Relaxed structures: Al5Si

In Al5Si, every Al atom was replaced by Mg, Ga or Sn. Each began in the structure of Al5Si, and the atoms and the lattice relaxed within its symmetry.

Al5Si (P-62m), relaxed in AM05 (VASP):
{"group": "P-62m", "cell": {"a": 4.86, "c": 4.612}, "sites": [["Al", "2c", "1/3", "2/3", 0], ["Al", "3g", 0, 0.3304, 0.5], ["Si", "1a", 0, 0, 0]]}

Al5Si (P-62m), relaxed in revTPSS (VASP):
{"group": "P-62m", "cell": {"a": 4.859, "c": 4.612}, "sites": [["Al", "2c", "1/3", "2/3", 0], ["Al", "3g", 0, 0.3306, 0.5], ["Si", "1a", 0, 0, 0]]}

Al5Si (P-62m), relaxed in MS0 (VASP):
{"group": "P-62m", "cell": {"a": 4.902, "c": 4.652}, "sites": [["Al", "2c", "1/3", "2/3", 0], ["Al", "3g", 0, 0.3306, 0.5], ["Si", "1a", 0, 0, 0]]}

Al5Si (P-62m), relaxed in HSE06 (our DFT code):
{"group": "P-62m", "cell": {"a": 4.891, "c": 4.628}, "sites": [["Al", "2c", "1/3", "2/3", 0], ["Al", "3g", 0, 0.3307, 0.5], ["Si", "1a", 0, 0, 0]]}

Al5Si (P-62m), relaxed in rev-vdW-DF2 (CP2K):
{"group": "P-62m", "cell": {"a": 4.914, "c": 4.69}, "sites": [["Al", "2c", "1/3", "2/3", 0], ["Al", "3g", 0, 0.332, 0.5], ["Si", "1a", 0, 0, 0]]}

Mg5Si (P-62m), relaxed in PBEsol (our DFT code):
{"group": "P-62m", "cell": {"a": 5.294, "c": 5.082}, "sites": [["Mg", "2c", "1/3", "2/3", 0], ["Mg", "3g", 0, 0.3222, 0.5], ["Si", "1a", 0, 0, 0]]}

Mg5Si (P-62m), relaxed in AM05 (VASP):
{"group": "P-62m", "cell": {"a": 5.297, "c": 5.079}, "sites": [["Mg", "2c", "1/3", "2/3", 0], ["Mg", "3g", 0, 0.3221, 0.5], ["Si", "1a", 0, 0, 0]]}

Mg5Si (P-62m), relaxed in revTPSS (VASP):
{"group": "P-62m", "cell": {"a": 5.307, "c": 5.089}, "sites": [["Mg", "2c", "1/3", "2/3", 0], ["Mg", "3g", 0, 0.3225, 0.5], ["Si", "1a", 0, 0, 0]]}

Mg5Si (P-62m), relaxed in MS0 (VASP):
{"group": "P-62m", "cell": {"a": 5.298, "c": 5.142}, "sites": [["Mg", "2c", "1/3", "2/3", 0], ["Mg", "3g", 0, 0.3243, 0.5], ["Si", "1a", 0, 0, 0]]}

Mg5Si (P-62m), relaxed in HSE06 (our DFT code):
{"group": "P-62m", "cell": {"a": 5.366, "c": 5.025}, "sites": [["Mg", "2c", "1/3", "2/3", 0], ["Mg", "3g", 0, 0.3224, 0.5], ["Si", "1a", 0, 0, 0]]}

Mg5Si (P-62m), relaxed in rev-vdW-DF2 (CP2K):
{"group": "P-62m", "cell": {"a": 5.364, "c": 5.225}, "sites": [["Mg", "2c", "1/3", "2/3", 0], ["Mg", "3g", 0, 0.3258, 0.5], ["Si", "1a", 0, 0, 0]]}

Ga5Si (P-62m), unstable to distortion according to a learned potential, relaxed in PBEsol (our DFT code):
{"group": "P-62m", "cell": {"a": 4.998, "c": 4.777}, "sites": [["Ga", "2c", "1/3", "2/3", 0], ["Ga", "3g", 0, 0.3276, 0.5], ["Si", "1a", 0, 0, 0]]}

Ga5Si (P-62m), unstable to distortion according to a learned potential, relaxed in AM05 (VASP):
{"group": "P-62m", "cell": {"a": 4.986, "c": 4.758}, "sites": [["Ga", "2c", "1/3", "2/3", 0], ["Ga", "3g", 0, 0.3275, 0.5], ["Si", "1a", 0, 0, 0]]}

Ga5Si (P-62m), unstable to distortion according to a learned potential, relaxed in HSE06 (our DFT code):
{"group": "P-62m", "cell": {"a": 5.05, "c": 4.835}, "sites": [["Ga", "2c", "1/3", "2/3", 0], ["Ga", "3g", 0, 0.3296, 0.5], ["Si", "1a", 0, 0, 0]]}

Ga5Si (P-62m), unstable to distortion according to a learned potential, relaxed in rev-vdW-DF2 (CP2K):
{"group": "P-62m", "cell": {"a": 5.124, "c": 4.924}, "sites": [["Ga", "2c", "1/3", "2/3", 0], ["Ga", "3g", 0, 0.3267, 0.5], ["Si", "1a", 0, 0, 0]]}

Sn5Si (P-62m), unstable to distortion according to a learned potential, relaxed in r2SCAN (our DFT code):
{"group": "P-62m", "cell": {"a": 5.635, "c": 5.493}, "sites": [["Si", "1a", 0, 0, 0], ["Sn", "2c", "1/3", "2/3", 0], ["Sn", "3g", 0, 0.3229, 0.5]]}

Sn5Si (P-62m), unstable to distortion according to a learned potential, relaxed in PBEsol (our DFT code):
{"group": "P-62m", "cell": {"a": 5.589, "c": 5.423}, "sites": [["Si", "1a", 0, 0, 0], ["Sn", "2c", "1/3", "2/3", 0], ["Sn", "3g", 0, 0.3231, 0.5]]}

Sn5Si (P-62m), unstable to distortion according to a learned potential, relaxed in AM05 (VASP):
{"group": "P-62m", "cell": {"a": 5.582, "c": 5.41}, "sites": [["Si", "1a", 0, 0, 0], ["Sn", "2c", "1/3", "2/3", 0], ["Sn", "3g", 0, 0.3229, 0.5]]}

Sn5Si (P-62m), unstable to distortion according to a learned potential, relaxed in HSE06 (our DFT code):
{"group": "P-62m", "cell": {"a": 5.74, "c": 5.26}, "sites": [["Si", "1a", 0, 0, 0], ["Sn", "2c", "1/3", "2/3", 0], ["Sn", "3g", 0, 0.3186, 0.5]]}

Sn5Si (P-62m), unstable to distortion according to a learned potential, relaxed in rev-vdW-DF2 (CP2K):
{"group": "P-62m", "cell": {"a": 5.789, "c": 5.625}, "sites": [["Si", "1a", 0, 0, 0], ["Sn", "2c", "1/3", "2/3", 0], ["Sn", "3g", 0, 0.3227, 0.5]]}

Ga5Si (P-62m), held on the lattice of Al5Si, relaxed in r2SCAN (our DFT code):
{"group": "P-62m", "cell": {"a": 4.843, "c": 4.606}, "sites": [["Ga", "2c", "1/3", "2/3", 0], ["Ga", "3g", 0, 0.3292, 0.5], ["Si", "1a", 0, 0, 0]]}

Ga5Si (P-62m), held on the lattice of Al5Si, relaxed in PBEsol (our DFT code):
{"group": "P-62m", "cell": {"a": 4.87, "c": 4.633}, "sites": [["Ga", "2c", "1/3", "2/3", 0], ["Ga", "3g", 0, 0.3289, 0.5], ["Si", "1a", 0, 0, 0]]}

Ga5Si (P-62m), held on the lattice of Al5Si, relaxed in AM05 (VASP):
{"group": "P-62m", "cell": {"a": 4.86, "c": 4.613}, "sites": [["Ga", "2c", "1/3", "2/3", 0], ["Ga", "3g", 0, 0.3289, 0.5], ["Si", "1a", 0, 0, 0]]}

Ga5Si (P-62m), held on the lattice of Al5Si, relaxed in HSE06 (our DFT code):
{"group": "P-62m", "cell": {"a": 4.89, "c": 4.63}, "sites": [["Ga", "2c", "1/3", "2/3", 0], ["Ga", "3g", 0, 0.3298, 0.5], ["Si", "1a", 0, 0, 0]]}

Ga5Si (P-62m), held on the lattice of Al5Si, relaxed in rev-vdW-DF2 (CP2K):
{"group": "P-62m", "cell": {"a": 4.914, "c": 4.69}, "sites": [["Ga", "2c", "1/3", "2/3", 0], ["Ga", "3g", 0, 0.3287, 0.5], ["Si", "1a", 0, 0, 0]]}
